Relaxed structures: Sc3RuPt2

One point defect at a time was put into Sc3RuPt2: Sc vacancy (14-fold site); Pt vacancy; Ru-on-Pt antisite. The perfect cell has 24 atoms. Its lattice was held, and the atoms relaxed.

A neutral Sc vacancy (14-fold site) in Sc3RuPt2 (P4/mmm), 24-atom cell, relaxed in r2SCAN:
{"group": "I4mm", "cell": {"a": 6.615, "c": 18.783}, "sites": [["Pt", "8c", 0.2468, 0.2468, 0.5839], ["Pt", "8c", 0.2495, 0.2495, 0.417], ["Ru", "8c", 0.2459, 0.2459, 0.7492], ["Sc", "2a", 0, 0, 0.0096], ["Sc", "2a", 0, 0, 0.3168], ["Sc", "2a", 0, 0, 0.5002], ["Sc", "2a", 0, 0, 0.6719], ["Sc", "2a", 0, 0, 0.8311], ["Sc", "4b", 0, 0.5, 0.0009], ["Sc", "4b", 0, 0.5, 0.1702], ["Sc", "4b", 0, 0.5, 0.3291]]}

A neutral Sc vacancy (14-fold site) in Sc3RuPt2 (P4/mmm), 24-atom cell, relaxed in PBEsol:
{"group": "I4mm", "cell": {"a": 6.565, "c": 18.629}, "sites": [["Pt", "8c", 0.2485, 0.2485, 0.5843], ["Pt", "8c", 0.2491, 0.2491, 0.4169], ["Ru", "8c", 0.2462, 0.2462, 0.749], ["Sc", "2a", 0, 0, 0.0084], ["Sc", "2a", 0, 0, 0.3169], ["Sc", "2a", 0, 0, 0.5008], ["Sc", "2a", 0, 0, 0.6716], ["Sc", "2a", 0, 0, 0.8309], ["Sc", "4b", 0, 0.5, 0.0011], ["Sc", "4b", 0, 0.5, 0.1703], ["Sc", "4b", 0, 0.5, 0.3291]]}

A neutral Pt vacancy in Sc3RuPt2 (P4/mmm), 24-atom cell, relaxed in r2SCAN:
{"group": "I4mm", "cell": {"a": 6.615, "c": 18.783}, "sites": [["Pt", "2a", 0, 0, 0.1663], ["Pt", "2a", 0, 0, 0.6722], ["Pt", "2a", 0, 0, 0.8331], ["Pt", "4b", 0, 0.5, 0.1662], ["Pt", "4b", 0, 0.5, 0.3322], ["Ru", "2a", 0, 0, 0.5025], ["Ru", "2a", 0, 0, 0.998], ["Ru", "4b", 0, 0.5, 0.4996], ["Sc", "8c", 0.246, 0.246, 0.2509], ["Sc", "8c", 0.246, 0.246, 0.4191], ["Sc", "8c", 0.2498, 0.2498, 0.0798]]}

A neutral Pt vacancy in Sc3RuPt2 (P4/mmm), 24-atom cell, relaxed in PBEsol:
{"group": "I4mm", "cell": {"a": 6.565, "c": 18.629}, "sites": [["Pt", "2a", 0, 0, 0.1657], ["Pt", "2a", 0, 0, 0.6722], ["Pt", "2a", 0, 0, 0.8331], ["Pt", "4b", 0, 0.5, 0.1663], ["Pt", "4b", 0, 0.5, 0.3324], ["Ru", "2a", 0, 0, 0.5028], ["Ru", "2a", 0, 0, 0.9977], ["Ru", "4b", 0, 0.5, 0.4994], ["Sc", "8c", 0.2457, 0.2457, 0.251], ["Sc", "8c", 0.2459, 0.2459, 0.419], ["Sc", "8c", 0.2499, 0.2499, 0.0799]]}

A neutral Ru-on-Pt antisite in Sc3RuPt2 (P4/mmm), 24-atom cell, relaxed in r2SCAN:
{"group": "I4mm", "cell": {"a": 6.615, "c": 18.783}, "sites": [["Pt", "2a", 0, 0, 0.1661], ["Pt", "2a", 0, 0, 0.6678], ["Pt", "2a", 0, 0, 0.8328], ["Pt", "4b", 0, 0.5, 0.1668], ["Pt", "4b", 0, 0.5, 0.3332], ["Ru", "2a", 0, 0, 0.3311], ["Ru", "2a", 0, 0, 0.5009], ["Ru", "2a", 0, 0, 0.9999], ["Ru", "4b", 0, 0.5, 0.0005], ["Sc", "8c", 0.2467, 0.2467, 0.251], ["Sc", "8c", 0.247, 0.247, 0.4193], ["Sc", "8c", 0.2495, 0.2495, 0.0798]]}

A neutral Ru-on-Pt antisite in Sc3RuPt2 (P4/mmm), 24-atom cell, relaxed in PBEsol:
{"group": "I4mm", "cell": {"a": 6.565, "c": 18.629}, "sites": [["Pt", "2a", 0, 0, 0.1658], ["Pt", "2a", 0, 0, 0.6677], ["Pt", "2a", 0, 0, 0.833], ["Pt", "4b", 0, 0.5, 0.1668], ["Pt", "4b", 0, 0.5, 0.3334], ["Ru", "2a", 0, 0, 0.3311], ["Ru", "2a", 0, 0, 0.5008], ["Ru", "2a", 0, 0, 0.9998], ["Ru", "4b", 0, 0.5, 0.0004], ["Sc", "8c", 0.2465, 0.2465, 0.2511], ["Sc", "8c", 0.247, 0.247, 0.4192], ["Sc", "8c", 0.2496, 0.2496, 0.0798]]}
